Relaxed structures: Cs2MgH4

In Cs2MgH4, every Cs atom was replaced by Na, Rb or Tl. Each began in the structure of Cs2MgH4, and the atoms and the lattice relaxed within its symmetry.

Cs2MgH4 (I4/mmm), relaxed in PBEsol (our DFT code):
{"group": "I4/mmm", "cell": {"a": 4.236, "c": 14.594}, "sites": [["Cs", "4e", 0, 0, 0.354], ["H", "4c", 0, 0.5, 0], ["H", "4e", 0, 0, 0.1332], ["Mg", "2a", 0, 0, 0]]}

Cs2MgH4 (I4/mmm), relaxed in LDA (VASP):
{"group": "I4/mmm", "cell": {"a": 4.163, "c": 14.268}, "sites": [["Cs", "4e", 0, 0, 0.3515], ["H", "4c", 0, 0.5, 0], ["H", "4e", 0, 0, 0.1348], ["Mg", "2a", 0, 0, 0]]}

Cs2MgH4 (I4/mmm), relaxed in r2SCAN0 (our DFT code):
{"group": "I4/mmm", "cell": {"a": 4.281, "c": 14.799}, "sites": [["Cs", "4e", 0, 0, 0.3536], ["H", "4c", 0, 0.5, 0], ["H", "4e", 0, 0, 0.1307], ["Mg", "2a", 0, 0, 0]]}

Cs2MgH4 (I4/mmm), relaxed in AM05 (SIESTA):
{"group": "I4/mmm", "cell": {"a": 4.309, "c": 14.88}, "sites": [["Cs", "4e", 0, 0, 0.3572], ["H", "4c", 0, 0.5, 0], ["H", "4e", 0, 0, 0.1323], ["Mg", "2a", 0, 0, 0]]}

Na2MgH4 (I4/mmm), unstable to distortion according to a learned potential, relaxed in LDA (VASP):
{"group": "I4/mmm", "cell": {"a": 3.721, "c": 11.817}, "sites": [["H", "4c", 0, 0.5, 0], ["H", "4e", 0, 0, 0.1657], ["Mg", "2a", 0, 0, 0], ["Na", "4e", 0, 0, 0.3513]]}

Na2MgH4 (I4/mmm), unstable to distortion according to a learned potential, relaxed in r2SCAN (GPAW):
{"group": "I4/mmm", "cell": {"a": 3.769, "c": 12.056}, "sites": [["H", "4c", 0, 0.5, 0], ["H", "4e", 0, 0, 0.1643], ["Mg", "2a", 0, 0, 0], ["Na", "4e", 0, 0, 0.3512]]}

Na2MgH4 (I4/mmm), unstable to distortion according to a learned potential, relaxed in r2SCAN0 (our DFT code):
{"group": "I4/mmm", "cell": {"a": 3.76, "c": 12.018}, "sites": [["H", "4c", 0, 0.5, 0], ["H", "4e", 0, 0, 0.1644], ["Mg", "2a", 0, 0, 0], ["Na", "4e", 0, 0, 0.3513]]}

Na2MgH4 (I4/mmm), unstable to distortion according to a learned potential, relaxed in HSE06 (our DFT code):
{"group": "I4/mmm", "cell": {"a": 3.785, "c": 12.045}, "sites": [["H", "4c", 0, 0.5, 0], ["H", "4e", 0, 0, 0.1644], ["Mg", "2a", 0, 0, 0], ["Na", "4e", 0, 0, 0.351]]}

Na2MgH4 (I4/mmm), unstable to distortion according to a learned potential, relaxed in AM05 (SIESTA):
{"group": "I4/mmm", "cell": {"a": 3.837, "c": 12.104}, "sites": [["H", "4c", 0, 0.5, 0], ["H", "4e", 0, 0, 0.1648], ["Mg", "2a", 0, 0, 0], ["Na", "4e", 0, 0, 0.3518]]}

Rb2MgH4 (I4/mmm), relaxed in PBEsol (our DFT code):
{"group": "I4/mmm", "cell": {"a": 4.112, "c": 13.995}, "sites": [["H", "4c", 0, 0.5, 0], ["H", "4e", 0, 0, 0.1419], ["Mg", "2a", 0, 0, 0], ["Rb", "4e", 0, 0, 0.3561]]}

Rb2MgH4 (I4/mmm), relaxed in LDA (VASP):
{"group": "I4/mmm", "cell": {"a": 4.041, "c": 13.702}, "sites": [["H", "4c", 0, 0.5, 0], ["H", "4e", 0, 0, 0.1436], ["Mg", "2a", 0, 0, 0], ["Rb", "4e", 0, 0, 0.3548]]}

Rb2MgH4 (I4/mmm), relaxed in HSE06 (our DFT code):
{"group": "I4/mmm", "cell": {"a": 4.154, "c": 14.196}, "sites": [["H", "4c", 0, 0.5, 0], ["H", "4e", 0, 0, 0.1399], ["Mg", "2a", 0, 0, 0], ["Rb", "4e", 0, 0, 0.3567]]}

Rb2MgH4 (I4/mmm), relaxed in AM05 (SIESTA):
{"group": "I4/mmm", "cell": {"a": 4.18, "c": 14.162}, "sites": [["H", "4c", 0, 0.5, 0], ["H", "4e", 0, 0, 0.1416], ["Mg", "2a", 0, 0, 0], ["Rb", "4e", 0, 0, 0.3573]]}

Tl2MgH4 (I4/mmm), unstable to distortion according to a learned potential, relaxed in LDA (VASP):
{"group": "I4/mmm", "cell": {"a": 3.837, "c": 12.968}, "sites": [["H", "4c", 0, 0.5, 0], ["H", "4e", 0, 0, 0.153], ["Mg", "2a", 0, 0, 0], ["Tl", "4e", 0, 0, 0.3511]]}

Tl2MgH4 (I4/mmm), unstable to distortion according to a learned potential, relaxed in r2SCAN (GPAW):
{"group": "I4/mmm", "cell": {"a": 3.95, "c": 13.804}, "sites": [["H", "4c", 0, 0.5, 0], ["H", "4e", 0, 0, 0.1401], ["Mg", "2a", 0, 0, 0], ["Tl", "4e", 0, 0, 0.3553]]}

Tl2MgH4 (I4/mmm), unstable to distortion according to a learned potential, relaxed in HSE06 (our DFT code):
{"group": "I4/mmm", "cell": {"a": 3.994, "c": 14.142}, "sites": [["H", "4c", 0, 0.5, 0], ["H", "4e", 0, 0, 0.1361], ["Mg", "2a", 0, 0, 0], ["Tl", "4e", 0, 0, 0.3603]]}

Tl2MgH4 (I4/mmm), unstable to distortion according to a learned potential, relaxed in AM05 (SIESTA):
{"group": "I4/mmm", "cell": {"a": 3.982, "c": 13.442}, "sites": [["H", "4c", 0, 0.5, 0], ["H", "4e", 0, 0, 0.1471], ["Mg", "2a", 0, 0, 0], ["Tl", "4e", 0, 0, 0.357]]}

Rb2MgH4 (I4/mmm), held on the lattice of Cs2MgH4, relaxed in PBEsol (our DFT code):
{"group": "I4/mmm", "cell": {"a": 4.236, "c": 14.596}, "sites": [["H", "4c", 0, 0.5, 0], ["H", "4e", 0, 0, 0.1368], ["Mg", "2a", 0, 0, 0], ["Rb", "4e", 0, 0, 0.3616]]}

Rb2MgH4 (I4/mmm), held on the lattice of Cs2MgH4, relaxed in LDA (VASP):
{"group": "I4/mmm", "cell": {"a": 4.163, "c": 14.265}, "sites": [["H", "4c", 0, 0.5, 0], ["H", "4e", 0, 0, 0.1393], ["Mg", "2a", 0, 0, 0], ["Rb", "4e", 0, 0, 0.3595]]}

Rb2MgH4 (I4/mmm), held on the lattice of Cs2MgH4, relaxed in HSE06 (our DFT code):
{"group": "I4/mmm", "cell": {"a": 4.301, "c": 14.973}, "sites": [["H", "4c", 0, 0.5, 0], ["H", "4e", 0, 0, 0.1327], ["Mg", "2a", 0, 0, 0], ["Rb", "4e", 0, 0, 0.3645]]}

Rb2MgH4 (I4/mmm), held on the lattice of Cs2MgH4, relaxed in AM05 (SIESTA):
{"group": "I4/mmm", "cell": {"a": 4.309, "c": 14.878}, "sites": [["H", "4c", 0, 0.5, 0], ["H", "4e", 0, 0, 0.1354], ["Mg", "2a", 0, 0, 0], ["Rb", "4e", 0, 0, 0.3639]]}
